Relaxed structures: MgVRu2

Films of MgVRu2 with (110) faces were cut to different thicknesses. Each has the bulk's composition, and bare surfaces. The in-plane lattice was held at the bulk's, and all atoms relaxed.

The (110) surface of MgVRu2 (P4/mmm), 4.2 Å film, relaxed in r2SCAN:
8
Lattice="6.2687 0 0 0 4.2379 0 0 0 15.1076" pbc="T T F"
Mg 0 2.119 6.265
Ru 1.734 0 6.602
Ru 4.535 0 6.602
V 3.134 2.119 6.63
V 3.134 0 8.477
Ru 1.734 2.119 8.505
Ru 4.535 2.119 8.505
Mg 0 0 8.843

The (110) surface of MgVRu2 (P4/mmm), 4.2 Å film, relaxed in PBEsol:
8
Lattice="6.2621 0 0 0 4.2152 0 0 0 15.1076" pbc="T T F"
Mg 0 2.108 6.239
Ru 1.732 0 6.614
Ru 4.53 0 6.614
V 3.131 2.108 6.629
V 3.131 0 8.479
Ru 1.732 2.108 8.494
Ru 4.53 2.108 8.494
Mg 0 0 8.869

The (110) surface of MgVRu2 (P4/mmm), 6.3 Å film, relaxed in r2SCAN:
12
Lattice="6.2687 0 0 0 4.2379 0 0 0 17.2152" pbc="T T F"
Mg 0 2.119 6.21
Ru 1.762 0 6.58
Ru 4.507 0 6.58
V 3.134 2.119 6.668
Mg 0 0 8.608
V 3.134 0 8.608
Ru 1.645 2.119 8.608
Ru 4.623 2.119 8.608
V 3.134 2.119 10.547
Ru 1.762 0 10.636
Ru 4.507 0 10.636
Mg 0 2.119 11.005

The (110) surface of MgVRu2 (P4/mmm), 6.3 Å film, relaxed in PBEsol:
12
Lattice="6.2621 0 0 0 4.2152 0 0 0 17.2152" pbc="T T F"
Mg 0 2.108 6.189
Ru 1.766 0 6.597
Ru 4.496 0 6.597
V 3.131 2.108 6.682
Mg 0 0 8.608
V 3.131 0 8.608
Ru 1.635 2.108 8.608
Ru 4.627 2.108 8.608
V 3.131 2.108 10.534
Ru 1.766 0 10.618
Ru 4.496 0 10.618
Mg 0 2.108 11.026

The (110) surface of MgVRu2 (P4/mmm), 8.4 Å film, relaxed in r2SCAN:
16
Lattice="6.2687 0 0 0 4.2379 0 0 0 19.3228" pbc="T T F"
Mg 0 2.119 6.261
Ru 1.762 0 6.558
Ru 4.506 0 6.558
V 3.134 2.119 6.661
Mg 0 0 8.563
V 3.134 0 8.579
Ru 1.688 2.119 8.61
Ru 4.58 2.119 8.61
Ru 1.688 0 10.713
Ru 4.58 0 10.713
V 3.134 2.119 10.744
Mg 0 2.119 10.76
V 3.134 0 12.662
Ru 1.762 2.119 12.765
Ru 4.506 2.119 12.765
Mg 0 0 13.062

The (110) surface of MgVRu2 (P4/mmm), 8.4 Å film, relaxed in PBEsol:
16
Lattice="6.2621 0 0 0 4.2152 0 0 0 19.3228" pbc="T T F"
Mg 0 2.108 6.242
Ru 1.768 0 6.581
Ru 4.494 0 6.581
V 3.131 2.108 6.679
Mg 0 0 8.568
V 3.131 0 8.585
Ru 1.686 2.108 8.616
Ru 4.577 2.108 8.616
Ru 1.686 0 10.707
Ru 4.577 0 10.707
V 3.131 2.108 10.738
Mg 0 2.108 10.754
V 3.131 0 12.644
Ru 1.768 2.108 12.742
Ru 4.494 2.108 12.742
Mg 0 0 13.081
